Relaxed structures: PtPdSi2

Superlattices of PtPdSi2 and NiPdSi2 were built with (010) interfaces. Each has n planes of Pt and then n of Ni, and n was varied. Indices refer to the conventional cell of the ordered crystal (P21/m). Each stands free: its atoms and lattice relaxed, so the two kinds of layer share one in-plane lattice. The two pure crystals are given unstrained, in the same structure.

NiPtPd2Si4 (Pm), 1 + 1 superlattice, relaxed in PBE (VASP):
{"group": "Pm", "cell": {"a": 5.521, "b": 3.496, "c": 5.993, "beta": 90.27}, "sites": [["Ni", "1a", 0.9954, 0, 0.1963], ["Pd", "1a", 0.495, 0, 0.3055], ["Pd", "1b", 0.5008, 0.5, 0.6897], ["Pt", "1b", 0.0036, 0.5, 0.8151], ["Si", "1a", 0.3126, 0, 0.9292], ["Si", "1a", 0.8333, 0, 0.5667], ["Si", "1b", 0.1665, 0.5, 0.4094], ["Si", "1b", 0.6928, 0.5, 0.0881]]}
